Relaxed structures: ZnS

In ZnS, every S atom was replaced by O, Se or Te. Each began in the structure of ZnS, and the atoms and the lattice relaxed within its symmetry.

ZnO (R3m), relaxed in r2SCAN+D4:
{"group": "R3m", "cell": {"a": 3.222, "c": 39.047}, "sites": [["O", "3a", 0, 0, 0.4165], ["O", "3a", 0, 0, 0.5498], ["O", "3a", 0, 0, 0.683], ["O", "3a", 0, 0, 0.8165], ["O", "3a", 0, 0, 0.9497], ["Zn", "3a", 0, 0, 0.0002], ["Zn", "3a", 0, 0, 0.467], ["Zn", "3a", 0, 0, 0.6002], ["Zn", "3a", 0, 0, 0.7336], ["Zn", "3a", 0, 0, 0.8669]]}

ZnSe (R3m), held on the lattice of ZnS, relaxed in r2SCAN+D4:
{"group": "R3m", "cell": {"a": 3.792, "c": 46.637}, "sites": [["Se", "3a", 0, 0, 0.0498], ["Se", "3a", 0, 0, 0.1833], ["Se", "3a", 0, 0, 0.3165], ["Se", "3a", 0, 0, 0.4499], ["Se", "3a", 0, 0, 0.5834], ["Zn", "3a", 0, 0, 0.1334], ["Zn", "3a", 0, 0, 0.2668], ["Zn", "3a", 0, 0, 0.4], ["Zn", "3a", 0, 0, 0.5335], ["Zn", "3a", 0, 0, 0.9999]]}
